Relaxed structures: SrMgTiPt2

In SrMgTiPt2, one Mg atom in 5 was replaced by Ca or Cd. All runs used one cell of 25 atoms, in which the atoms and the lattice relaxed.

SrMgTiPt2 (I-4m2), relaxed in PBEsol:
{"group": "I-4m2", "cell": {"a": 4.259, "c": 11.397}, "sites": [["Mg", "2c", 0, 0.5, 0.25], ["Pt", "4e", 0, 0, 0.3822], ["Sr", "2a", 0, 0, 0], ["Ti", "2d", 0, 0.5, 0.75]]}

SrMgTiPt2 (I-4m2), relaxed in r2SCAN+D3(BJ)-ATM:
{"group": "I-4m2", "cell": {"a": 4.272, "c": 11.439}, "sites": [["Mg", "2c", 0, 0.5, 0.25], ["Pt", "4e", 0, 0, 0.3813], ["Sr", "2a", 0, 0, 0], ["Ti", "2d", 0, 0.5, 0.75]]}

Ca substituting for Mg in SrMgTiPt2 (I-4m2), 1 in 5, relaxed in r2SCAN:
{"group": "I-4", "cell": {"a": 9.69, "c": 11.479}, "sites": [["Ca", "2d", 0, 0.5, 0.75], ["Mg", "8g", 0.1021, 0.2023, 0.2459], ["Pt", "4e", 0, 0, 0.1183], ["Pt", "8g", 0.0956, 0.7005, 0.3811], ["Pt", "8g", 0.1044, 0.7078, 0.6183], ["Sr", "2b", 0, 0, 0.5], ["Sr", "8g", 0.1017, 0.7015, 0.0016], ["Ti", "2c", 0, 0.5, 0.25], ["Ti", "8g", 0.1011, 0.1905, 0.7491]]}

Ca substituting for Mg in SrMgTiPt2 (I-4m2), 1 in 5, relaxed in PBEsol:
{"group": "I-4", "cell": {"a": 9.61, "c": 11.408}, "sites": [["Ca", "2d", 0, 0.5, 0.75], ["Mg", "8g", 0.1019, 0.2025, 0.2456], ["Pt", "4e", 0, 0, 0.1172], ["Pt", "8g", 0.0954, 0.7004, 0.3826], ["Pt", "8g", 0.1042, 0.7074, 0.6178], ["Sr", "2b", 0, 0, 0.5], ["Sr", "8g", 0.1017, 0.7015, 0.0015], ["Ti", "2c", 0, 0.5, 0.25], ["Ti", "8g", 0.1012, 0.1906, 0.7491]]}

Ca substituting for Mg in SrMgTiPt2 (I-4m2), 1 in 5, relaxed in r2SCAN+D3(BJ)-ATM:
{"group": "I-4", "cell": {"a": 9.644, "c": 11.452}, "sites": [["Ca", "2d", 0, 0.5, 0.75], ["Mg", "8g", 0.1021, 0.2024, 0.2457], ["Pt", "4e", 0, 0, 0.1179], ["Pt", "8g", 0.0955, 0.7005, 0.3816], ["Pt", "8g", 0.1045, 0.7078, 0.6181], ["Sr", "2b", 0, 0, 0.5], ["Sr", "8g", 0.1016, 0.7014, 0.0015], ["Ti", "2c", 0, 0.5, 0.25], ["Ti", "8g", 0.1011, 0.1905, 0.7491]]}

Cd substituting for Mg in SrMgTiPt2 (I-4m2), 1 in 5, relaxed in r2SCAN:
{"group": "I-4", "cell": {"a": 9.606, "c": 11.496}, "sites": [["Cd", "2d", 0, 0.5, 0.75], ["Mg", "8g", 0.0985, 0.1991, 0.2507], ["Pt", "4e", 0, 0, 0.1191], ["Pt", "8g", 0.1026, 0.7015, 0.3789], ["Pt", "8g", 0.1033, 0.7059, 0.6138], ["Sr", "2b", 0, 0, 0.5], ["Sr", "8g", 0.0987, 0.6982, 0.9998], ["Ti", "2c", 0, 0.5, 0.25], ["Ti", "8g", 0.0999, 0.2023, 0.7513]]}

Cd substituting for Mg in SrMgTiPt2 (I-4m2), 1 in 5, relaxed in PBEsol:
{"group": "I-4", "cell": {"a": 9.522, "c": 11.44}, "sites": [["Cd", "2d", 0, 0.5, 0.75], ["Mg", "8g", 0.0984, 0.1989, 0.2508], ["Pt", "4e", 0, 0, 0.1178], ["Pt", "8g", 0.1028, 0.7016, 0.3799], ["Pt", "8g", 0.103, 0.7055, 0.6126], ["Sr", "2b", 0, 0, 0.5], ["Sr", "8g", 0.0986, 0.698, 0.9998], ["Ti", "2c", 0, 0.5, 0.25], ["Ti", "8g", 0.0996, 0.2029, 0.7513]]}

Cd substituting for Mg in SrMgTiPt2 (I-4m2), 1 in 5, relaxed in r2SCAN+D3(BJ)-ATM:
{"group": "I-4", "cell": {"a": 9.559, "c": 11.473}, "sites": [["Cd", "2d", 0, 0.5, 0.75], ["Mg", "8g", 0.0984, 0.1991, 0.2507], ["Pt", "4e", 0, 0, 0.1187], ["Pt", "8g", 0.1027, 0.7016, 0.3792], ["Pt", "8g", 0.1033, 0.7061, 0.6134], ["Sr", "2b", 0, 0, 0.5], ["Sr", "8g", 0.0986, 0.6981, 0.9998], ["Ti", "2c", 0, 0.5, 0.25], ["Ti", "8g", 0.0999, 0.2024, 0.7513]]}
